Relaxed structures: WSeTe

In a sheet of WSeTe, one W atom in 12 was replaced by Nb, In or Bi. All runs used one cell of 36 atoms, in which the atoms and the in-plane lattice relaxed.

A sheet of WSeTe, relaxed in r2SCAN:
36
Lattice="0 -11.8466 0 10.2996 5.9233 0 0 0 16.8243" pbc="T T F"
Te 2.575 -9.521 6.537
Te 2.575 -3.598 6.537
Te 6.008 -3.598 6.537
Te 9.441 -3.598 6.537
Te 6.008 2.326 6.537
Te 9.441 2.326 6.537
Se 0.858 -6.564 6.822
Se 4.291 -6.564 6.822
Se 7.725 -6.564 6.822
Se 0.858 -0.641 6.822
Se 4.291 -0.641 6.822
Se 7.725 -0.641 6.822
W 0.858 -8.536 8.411
W 4.291 -8.536 8.411
W 2.575 -5.574 8.414
W 6.008 -5.574 8.414
W 9.441 -5.574 8.414
W 0.858 -2.613 8.411
W 4.291 -2.613 8.411
W 7.725 -2.613 8.411
W 2.575 0.349 8.414
W 6.008 0.349 8.414
W 9.441 0.349 8.414
W 7.725 3.311 8.411
Se 2.575 -9.526 10.002
Se 2.575 -3.603 10.002
Se 6.008 -3.603 10.002
Se 9.441 -3.603 10.002
Se 6.008 2.32 10.002
Se 9.441 2.32 10.002
Te 0.858 -6.559 10.287
Te 4.291 -6.559 10.287
Te 7.725 -6.559 10.287
Te 0.858 -0.636 10.287
Te 4.291 -0.636 10.287
Te 7.725 -0.636 10.287

Nb substituting for W in a sheet of WSeTe, 1 in 12, relaxed in r2SCAN:
36
Lattice="0 -11.8786 0 10.3284 5.9393 0 0 0 16.8243" pbc="T T F"
Te 2.582 -9.507 6.511
Te 2.582 -3.598 6.542
Te 6.034 -3.615 6.537
Te 9.475 -3.614 6.546
Te 6.017 2.326 6.546
Te 9.458 2.325 6.537
Se 0.859 -6.57 6.82
Se 4.305 -6.57 6.82
Se 7.737 -6.586 6.822
Se 0.819 -0.66 6.803
Se 4.345 -0.66 6.803
Se 7.755 -0.647 6.822
W 0.862 -8.54 8.408
W 4.302 -8.54 8.408
W 2.582 -5.584 8.414
W 6.025 -5.589 8.416
W 9.45 -5.6 8.419
W 0.843 -2.629 8.407
W 4.321 -2.629 8.407
W 7.751 -2.622 8.409
Nb 2.582 0.348 8.412
W 6.042 0.339 8.419
W 9.468 0.35 8.416
W 7.741 3.317 8.409
Se 2.582 -9.515 10.019
Se 2.582 -3.605 9.992
Se 6.034 -3.617 10.004
Se 9.475 -3.615 9.996
Se 6.018 2.325 9.996
Se 9.458 2.323 10.004
Te 0.862 -6.568 10.287
Te 4.302 -6.568 10.287
Te 7.736 -6.583 10.289
Te 0.834 -0.66 10.309
Te 4.331 -0.66 10.309
Te 7.756 -0.643 10.289

Nb substituting for W in a sheet of WSeTe, 1 in 12, relaxed in PBEsol:
36
Lattice="0 -11.6891 0 10.1704 5.8445 0 0 0 16.8243" pbc="T T F"
Te 2.543 -9.359 6.505
Te 5.942 -3.555 6.528
Te 9.331 -3.555 6.537
Te 2.543 -3.539 6.534
Te 5.925 2.29 6.537
Te 9.314 2.289 6.528
Se 0.846 -6.467 6.802
Se 4.239 -6.467 6.802
Se 7.62 -6.481 6.803
Se 0.811 -0.648 6.785
Se 4.275 -0.648 6.785
Se 7.636 -0.637 6.803
W 0.85 -8.405 8.412
W 4.235 -8.405 8.412
W 2.543 -5.495 8.41
W 5.933 -5.501 8.412
W 9.308 -5.511 8.415
W 0.83 -2.586 8.411
W 4.255 -2.586 8.411
W 7.632 -2.58 8.413
Nb 2.543 0.342 8.409
W 5.948 0.333 8.415
W 9.323 0.344 8.412
W 7.623 3.264 8.413
Se 2.543 -9.367 10.036
Se 5.941 -3.559 10.023
Se 9.33 -3.558 10.015
Se 2.543 -3.547 10.011
Se 5.926 2.287 10.015
Se 9.314 2.286 10.023
Te 0.849 -6.463 10.296
Te 4.236 -6.463 10.296
Te 7.619 -6.476 10.298
Te 0.824 -0.646 10.316
Te 4.261 -0.646 10.316
Te 7.637 -0.632 10.298

In substituting for W in a sheet of WSeTe, 1 in 12, spin-polarized, relaxed in r2SCAN:
36
Lattice="0 -12.0388 0 10.4569 6.0194 0 0 0 16.8243" pbc="T T F"
Te 2.614 -9.434 6.507
Te 6.189 -3.71 6.519
Te 9.496 2.31 6.519
Te 9.64 -3.694 6.586
Te 2.614 -3.591 6.582
Te 6.045 2.325 6.586
Se 7.753 -6.723 6.808
Se 0.866 -6.572 6.796
Se 4.362 -6.572 6.796
Se 0.654 -0.76 6.841
Se 4.574 -0.76 6.841
Se 7.933 -0.704 6.808
W 0.834 -8.486 8.409
W 4.395 -8.486 8.409
W 6.099 -5.672 8.418
W 9.403 -5.724 8.419
W 2.614 -5.629 8.405
W 0.721 -2.776 8.414
W 4.507 -2.776 8.414
W 7.88 -2.672 8.418
W 6.282 0.295 8.419
W 9.587 0.348 8.418
In 2.614 0.363 8.368
W 7.805 3.347 8.418
Se 2.614 -9.476 9.946
Se 2.614 -3.602 9.946
Se 6.192 -3.709 10.028
Se 9.634 -3.688 9.961
Se 6.051 2.331 9.961
Se 9.494 2.311 10.028
Te 7.766 -6.719 10.321
Te 0.879 -6.565 10.311
Te 4.35 -6.565 10.311
Te 0.691 -0.757 10.292
Te 4.538 -0.757 10.292
Te 7.919 -0.7 10.321

In substituting for W in a sheet of WSeTe, 1 in 12, spin-polarized, relaxed in PBEsol:
36
Lattice="0 -11.852 0 10.2787 5.926 0 0 0 16.8243" pbc="T T F"
Te 2.57 -9.256 6.491
Te 6.085 -3.654 6.516
Te 9.333 2.272 6.516
Te 9.48 -3.642 6.581
Te 2.57 -3.546 6.558
Te 5.938 2.284 6.581
Se 7.614 -6.622 6.79
Se 0.85 -6.467 6.77
Se 4.289 -6.467 6.77
Se 0.644 -0.749 6.832
Se 4.495 -0.749 6.832
Se 7.804 -0.696 6.79
In 2.57 0.358 8.345
W 0.807 -8.343 8.413
W 4.332 -8.343 8.413
W 5.992 -5.587 8.416
W 9.239 -5.638 8.42
W 2.57 -5.546 8.399
W 0.733 -2.741 8.41
W 4.406 -2.741 8.41
W 7.747 -2.627 8.429
W 6.179 0.288 8.42
W 9.426 0.339 8.416
W 7.671 3.299 8.429
Se 2.57 -9.33 9.945
Se 2.57 -3.559 9.97
Se 6.075 -3.647 10.044
Se 9.473 -3.634 9.981
Se 5.945 2.292 9.981
Se 9.343 2.279 10.044
Te 7.634 -6.612 10.34
Te 0.868 -6.462 10.33
Te 4.271 -6.462 10.33
Te 0.687 -0.746 10.294
Te 4.452 -0.746 10.294
Te 7.784 -0.686 10.34

Bi substituting for W in a sheet of WSeTe, 1 in 12, spin-polarized, relaxed in r2SCAN:
36
Lattice="0 -12.1164 0 10.5493 6.0582 0 0 0 16.8243" pbc="T T F"
Te 2.637 -9.439 6.497
Te 6.241 -3.717 6.554
Te 9.736 -3.727 6.609
Te 2.637 -3.608 6.556
Te 6.088 2.331 6.609
Te 9.583 2.341 6.554
Se 7.786 -6.771 6.813
Se 0.875 -6.58 6.809
Se 4.4 -6.58 6.809
Se 0.546 -0.785 6.809
Se 4.728 -0.785 6.809
Se 8.038 -0.713 6.813
W 0.892 -8.529 8.394
W 4.383 -8.529 8.394
W 9.475 -5.815 8.427
W 6.15 -5.7 8.421
W 2.637 -5.616 8.4
W 0.79 -2.764 8.411
W 4.485 -2.764 8.411
W 7.978 -2.681 8.417
Bi 2.637 0.183 8.409
W 6.349 0.243 8.427
W 9.673 0.358 8.421
W 7.846 3.377 8.417
Se 2.637 -9.49 9.948
Se 9.745 -3.722 9.928
Se 6.079 2.336 9.928
Se 6.239 -3.714 9.993
Se 2.637 -3.636 9.97
Se 9.585 2.344 9.993
Te 7.778 -6.77 10.322
Te 0.904 -6.586 10.292
Te 4.371 -6.586 10.292
Te 0.607 -0.787 10.331
Te 4.668 -0.787 10.331
Te 8.046 -0.712 10.322

Bi substituting for W in a sheet of WSeTe, 1 in 12, spin-polarized, relaxed in PBEsol:
36
Lattice="0 -11.9282 0 10.3807 5.9641 0 0 0 16.8243" pbc="T T F"
Te 2.595 -9.27 6.493
Te 6.146 -3.666 6.541
Te 9.425 2.298 6.541
Te 9.58 -3.667 6.603
Te 2.595 -3.559 6.552
Te 5.991 2.297 6.603
Se 7.666 -6.666 6.797
Se 0.856 -6.477 6.788
Se 4.334 -6.477 6.788
Se 0.539 -0.788 6.791
Se 4.651 -0.788 6.791
Se 7.905 -0.702 6.797
W 0.862 -8.392 8.403
W 4.328 -8.392 8.403
W 9.327 -5.715 8.426
W 6.053 -5.615 8.421
W 2.595 -5.542 8.397
W 0.77 -2.73 8.413
W 4.42 -2.73 8.413
W 7.845 -2.64 8.424
Bi 2.595 0.219 8.369
W 6.244 0.249 8.426
W 9.518 0.349 8.421
W 7.726 3.324 8.424
Se 9.587 -3.662 9.949
Se 5.984 2.303 9.949
Se 2.595 -9.34 9.954
Se 6.141 -3.66 10.018
Se 2.595 -3.584 9.981
Se 9.43 2.304 10.018
Te 7.663 -6.664 10.336
Te 0.889 -6.482 10.31
Te 4.301 -6.482 10.31
Te 0.61 -0.778 10.324
Te 4.58 -0.778 10.324
Te 7.908 -0.7 10.336
